Relaxed structures: MnFeGa4O8

A uniaxial stress strained MnFeGa4O8 along [110]. Positive strain is tensile. The atoms and the rest of the lattice relaxed, so that the only stress is the imposed one.

MnFeGa4O8 (F-43m), spin-polarized, not the ground state, relaxed in r2SCAN (GPAW):
{"group": "F-43m", "cell": {"a": 8.451}, "sites": [["Fe", "4a", 0, 0, 0], ["Ga", "16e", 0.1248, 0.1248, 0.6248], ["Mn", "4c", 0.25, 0.25, 0.25], ["O", "16e", 0.1115, 0.1115, 0.3885], ["O", "16e", 0.1372, 0.1372, 0.8628]]}

MnFeGa4O8 (F-43m), -1.2% uniaxial strain along [110], spin-polarized, not the ground state, relaxed in PBEsol (VASP):
{"group": "Imm2", "cell": {"a": 5.878, "b": 5.951, "c": 8.478}, "sites": [["Fe", "2a", 0, 0, 0.9985], ["Ga", "4c", 0.2498, 0, 0.3753], ["Ga", "4d", 0, 0.2496, 0.6247], ["Mn", "2b", 0, 0.5, 0.2519], ["O", "4c", 0.2258, 0, 0.6111], ["O", "4c", 0.2282, 0.5, 0.6375], ["O", "4d", 0, 0.2248, 0.3892], ["O", "4d", 0, 0.2724, 0.862]]}

MnFeGa4O8 (F-43m), -2.4% uniaxial strain along [110], spin-polarized, not the ground state, relaxed in PBEsol (VASP):
{"group": "Imm2", "cell": {"a": 5.807, "b": 5.954, "c": 8.541}, "sites": [["Fe", "2a", 0, 0, 0.9971], ["Ga", "4c", 0.2499, 0, 0.3753], ["Ga", "4d", 0, 0.2496, 0.6247], ["Mn", "2b", 0, 0.5, 0.2537], ["O", "4c", 0.2276, 0, 0.6103], ["O", "4c", 0.2297, 0.5, 0.6382], ["O", "4d", 0, 0.2256, 0.3904], ["O", "4d", 0, 0.2714, 0.8607]]}

MnFeGa4O8 (F-43m), -3.6% uniaxial strain along [110], spin-polarized, not the ground state, relaxed in PBEsol (VASP):
{"group": "Imm2", "cell": {"a": 5.736, "b": 5.956, "c": 8.602}, "sites": [["Fe", "2a", 0, 0, 0.9957], ["Ga", "4c", 0.2499, 0.5, 0.8754], ["Ga", "4d", 0, 0.2496, 0.6246], ["Mn", "2b", 0, 0.5, 0.2555], ["O", "4c", 0.2294, 0, 0.6094], ["O", "4c", 0.2312, 0.5, 0.639], ["O", "4d", 0, 0.2264, 0.3916], ["O", "4d", 0, 0.2704, 0.8594]]}

MnFeGa4O8 (F-43m), -3.6% uniaxial strain along [110], spin-polarized, not the ground state, relaxed in r2SCAN (GPAW):
{"group": "Imm2", "cell": {"a": 5.761, "b": 5.958, "c": 8.689}, "sites": [["Fe", "2a", 0, 0, 0.9963], ["Ga", "4c", 0.2497, 0.5, 0.8755], ["Ga", "4d", 0, 0.2499, 0.6245], ["Mn", "2b", 0, 0.5, 0.2546], ["O", "4c", 0.2291, 0, 0.6076], ["O", "4c", 0.2313, 0.5, 0.6413], ["O", "4d", 0, 0.2268, 0.3932], ["O", "4d", 0, 0.2703, 0.8575]]}

MnFeGa4O8 (F-43m), -3.6% uniaxial strain along [110], other dimensions held, spin-polarized, not the ground state, relaxed in PBEsol (VASP):
{"group": "Imm2", "cell": {"a": 5.736, "b": 5.95, "c": 8.414}, "sites": [["Fe", "2a", 0, 0, 0.0048], ["Ga", "4c", 0.25, 0.5, 0.1248], ["Ga", "4d", 0, 0.2496, 0.3753], ["Mn", "2b", 0, 0.5, 0.7441], ["O", "4c", 0.2281, 0, 0.3889], ["O", "4c", 0.23, 0.5, 0.3626], ["O", "4d", 0, 0.2252, 0.6102], ["O", "4d", 0, 0.2717, 0.1388]]}
